Relaxed structures: Sc2H2IBr3

In Sc2H2IBr3, every Sc atom was replaced by Ga or In. Each began in the structure of Sc2H2IBr3, and the atoms and the lattice relaxed within its symmetry.

Sc2H2IBr3 (P3m1), relaxed in r2SCAN+D3(BJ) (our DFT code):
{"group": "P3m1", "cell": {"a": 3.643, "c": 14.177}, "sites": [["Br", "1a", 0, 0, 0.6378], ["Br", "1c", "2/3", "1/3", 0.1226], ["Br", "1c", "2/3", "1/3", 0.8659], ["H", "1a", 0, 0, 0.9942], ["H", "1c", "2/3", "1/3", 0.5067], ["I", "1a", 0, 0, 0.3648], ["Sc", "1b", "1/3", "2/3", 0.5103], ["Sc", "1b", "1/3", "2/3", 0.9939]]}

Sc2H2IBr3 (P3m1), relaxed in optB88-vdW (SIESTA):
{"group": "P3m1", "cell": {"a": 3.667, "c": 14.171}, "sites": [["Br", "1a", 0, 0, 0.64], ["Br", "1c", "2/3", "1/3", 0.124], ["Br", "1c", "2/3", "1/3", 0.8637], ["H", "1a", 0, 0, 0.9938], ["H", "1c", "2/3", "1/3", 0.5073], ["I", "1a", 0, 0, 0.363], ["Sc", "1b", "1/3", "2/3", 0.5108], ["Sc", "1b", "1/3", "2/3", 0.9935]]}

Ga2H2IBr3 (P3m1), unstable to distortion according to a learned potential, relaxed in rVV10 (our DFT code):
{"group": "P3m1", "cell": {"a": 3.517, "c": 15.826}, "sites": [["Br", "1a", 0, 0, 0.6616], ["Br", "1c", "2/3", "1/3", 0.1158], ["Br", "1c", "2/3", "1/3", 0.8587], ["Ga", "1b", "1/3", "2/3", 0.5455], ["Ga", "1b", "1/3", "2/3", 0.9872], ["H", "1a", 0, 0, 0.9873], ["H", "1c", "2/3", "1/3", 0.5104], ["I", "1a", 0, 0, 0.3295]]}

Ga2H2IBr3 (P3m1), unstable to distortion according to a learned potential, relaxed in optB88-vdW (SIESTA):
{"group": "P3m1", "cell": {"a": 3.526, "c": 15.776}, "sites": [["Br", "1a", 0, 0, 0.6615], ["Br", "1c", "2/3", "1/3", 0.1169], ["Br", "1c", "2/3", "1/3", 0.8588], ["Ga", "1b", "1/3", "2/3", 0.5443], ["Ga", "1b", "1/3", "2/3", 0.988], ["H", "1a", 0, 0, 0.9879], ["H", "1c", "2/3", "1/3", 0.5097], ["I", "1a", 0, 0, 0.329]]}

In2H2IBr3 (P3m1), unstable to distortion according to a learned potential, relaxed in rVV10 (our DFT code):
{"group": "P3m1", "cell": {"a": 3.716, "c": 15.41}, "sites": [["Br", "1a", 0, 0, 0.6589], ["Br", "1c", "2/3", "1/3", 0.1243], ["Br", "1c", "2/3", "1/3", 0.8575], ["H", "1a", 0, 0, 0.9909], ["H", "1c", "2/3", "1/3", 0.5049], ["I", "1a", 0, 0, 0.3385], ["In", "1b", "1/3", "2/3", 0.5305], ["In", "1b", "1/3", "2/3", 0.9907]]}

In2H2IBr3 (P3m1), unstable to distortion according to a learned potential, relaxed in optB88-vdW (SIESTA):
{"group": "P3m1", "cell": {"a": 3.719, "c": 15.474}, "sites": [["Br", "1a", 0, 0, 0.6594], ["Br", "1c", "2/3", "1/3", 0.1243], ["Br", "1c", "2/3", "1/3", 0.8575], ["H", "1a", 0, 0, 0.9909], ["H", "1c", "2/3", "1/3", 0.5048], ["I", "1a", 0, 0, 0.3374], ["In", "1b", "1/3", "2/3", 0.5311], ["In", "1b", "1/3", "2/3", 0.9907]]}

In2H2IBr3 (P3m1), held on the lattice of Sc2H2IBr3, relaxed in r2SCAN+D3(BJ) (our DFT code):
{"group": "P3m1", "cell": {"a": 3.643, "c": 14.176}, "sites": [["Br", "1a", 0, 0, 0.6507], ["Br", "1c", "2/3", "1/3", 0.1328], ["Br", "1c", "2/3", "1/3", 0.8554], ["H", "1a", 0, 0, 0.9943], ["H", "1c", "2/3", "1/3", 0.5058], ["I", "1a", 0, 0, 0.3499], ["In", "1b", "1/3", "2/3", 0.5138], ["In", "1b", "1/3", "2/3", 0.9934]]}

In2H2IBr3 (P3m1), held on the lattice of Sc2H2IBr3, relaxed in rVV10 (our DFT code):
{"group": "P3m1", "cell": {"a": 3.681, "c": 14.149}, "sites": [["Br", "1a", 0, 0, 0.6589], ["Br", "1c", "2/3", "1/3", 0.1358], ["Br", "1c", "2/3", "1/3", 0.8503], ["H", "1a", 0, 0, 0.9933], ["H", "1c", "2/3", "1/3", 0.5043], ["I", "1a", 0, 0, 0.3412], ["In", "1b", "1/3", "2/3", 0.5203], ["In", "1b", "1/3", "2/3", 0.9921]]}

In2H2IBr3 (P3m1), held on the lattice of Sc2H2IBr3, relaxed in optB88-vdW (SIESTA):
{"group": "P3m1", "cell": {"a": 3.667, "c": 14.17}, "sites": [["Br", "1a", 0, 0, 0.6599], ["Br", "1c", "2/3", "1/3", 0.1364], ["Br", "1c", "2/3", "1/3", 0.8497], ["H", "1a", 0, 0, 0.9933], ["H", "1c", "2/3", "1/3", 0.5039], ["I", "1a", 0, 0, 0.3398], ["In", "1b", "1/3", "2/3", 0.5209], ["In", "1b", "1/3", "2/3", 0.9921]]}
